Relaxed structures: ScMnFeB2

The amount of Cl in ScMnFeB2 was varied, by putting it in place of one B atom in cells of 25 and 10 atoms. In each cell the atoms and the lattice relaxed.

Cl substituting for B in ScMnFeB2 (I-4m2), 10% Cl, spin-polarized, relaxed in PBEsol:
25
Lattice="-5.1025 -1.7162 -4.5311 1.7015 -5.1508 4.5311 -1.7015 5.1508 4.5311" pbc="T T T"
Mn -3.452 -1.676 -2.351
Fe -5.103 0.001 -2.276
B -5.089 -1.711 -0.957
Sc -3.37 -6.82 0.016
Sc -3.433 -3.481 0.016
Sc -3.445 0.039 0.02
B -5.085 -1.728 0.903
B -5.121 1.729 0.903
B -1.708 1.702 0.901
B -1.701 -1.717 1.472
Mn -5.103 0.001 2.249
Fe -3.446 1.671 2.189
Mn -1.701 -3.515 2.296
Fe -3.48 -1.717 2.288
Fe 0.079 -1.716 2.288
Mn -1.7 0.082 2.296
Cl -3.402 3.434 3.526
B -3.415 -3.438 3.574
B 0.008 -3.442 3.571
B -3.41 0.009 3.571
Sc -1.701 -1.717 4.464
Sc -1.658 1.679 4.551
B -3.395 0.015 5.432
Mn 0.051 -1.757 6.712
Fe -1.657 0.047 6.72

Cl substituting for B in ScMnFeB2 (I-4m2), 25% Cl, spin-polarized, relaxed in PBEsol:
10
Lattice="-3.4604 3.4972 0 -3.4709 -3.5075 0 1.7355 1.7537 4.5674" pbc="T T T"
Sc -3.466 -0.005 0.042
Sc 0 0 0.007
B -1.73 1.749 0.88
B -1.735 -1.754 1.357
Fe -3.503 -1.734 2.233
Mn -5.105 -0.077 2.22
Mn -1.826 0.066 2.22
Fe -3.428 1.724 2.233
Cl 0 0 3.483
B -3.466 -0.005 3.595
